Relaxed structures: HgCr2S4

In HgCr2S4, every Cr atom was replaced by Al, V, Fe or In. Each began in the structure of HgCr2S4, and the atoms and the lattice relaxed within its symmetry.

HgAl2S4 (Fd-3m), held on the lattice of HgCr2S4, relaxed in PBEsol (VASP):
{"group": "Fd-3m", "origin": 2, "cell": {"a": 10.168}, "sites": [["Al", "16d", 0, 0, 0.5], ["Hg", "8a", 0.125, 0.125, 0.125], ["S", "32e", 0.0146, 0.0146, 0.7354]]}
